Crystal record: Mg4Ag3Ge (R-3m)

The starting structure is a calculated one from the Alexandria database (agm005916143).

How was it computed?
r2SCAN: meta-GGA DFT (VASP), gave the structure
PET-MAD-S 1.6: machine-learned potential, relaxed for itself
rMS-RPBEl: meta-GGA DFT (VASP), relaxed for itself

Computing times, on virtual CPUs of a shared Intel Xeon server
Method | k-points | One run
r2SCAN (VASP) | 10×10×10 | 2.6 min on 4 CPUs
SCAN (VASP) | 10×10×10 | 11 min on 2 CPUs
rMS-RPBEl (VASP) | 10×10×10 | 2.6 min on 4 CPUs
HSE06 (VASP) | 8×8×8 | 30 min on 16 CPUs
PET-MAD-S 1.6 | n/a | under 1 s on 1 CPU
One run is the wall time to compute the 8-atom cell from scratch, at fixed geometry with those k-points, plus any analysis of its bands, orbitals and charges, which differs between methods. HSE06 (VASP) takes its exact exchange from every second k-point along each axis.

rMS-RPBEl is a regularised meta-GGA “made simple”, meant for molecules on metals. The density of states is a broadened average over interpolated bands, and can be 20% or more from the value at the Fermi level itself.

What does the calculation predict?
Method | Formation energy (eV/atom) | Volume per atom (Å³) | Bulk modulus (GPa) | Density of states at E_F (states/eV per atom)
r2SCAN | −0.178 | 18.16 | n/a | 0.27
PET-MAD-S 1.6 | −0.195 | 18.02 | 64 | n/a
rMS-RPBEl | −0.235 | 18.62 | n/a | 0.29

It has no band gap in r2SCAN. It has none in HSE06 either.

What is known of its stability?
At 0 K, PET-MAD-S 1.6 finds no imaginary vibration in a supercell of 64 atoms.

Where are the atoms?
The crystal is trigonal (R-3m). Its primitive cell in POSCAR format:
Mg4Ag3Ge
1.0
2.3321 4.0393 0
-2.3321 4.0393 0
0 -2.6929 7.7114
Mg Ge Ag
4 1 3
Direct
0.1244 0.1244 0.3732
0.8756 0.8756 0.6268
0.3757 0.3757 0.127
0.6243 0.6243 0.873
0.5 0.5 0.5
0 0 0
0.2549 0.2549 0.7647
0.7451 0.7451 0.2353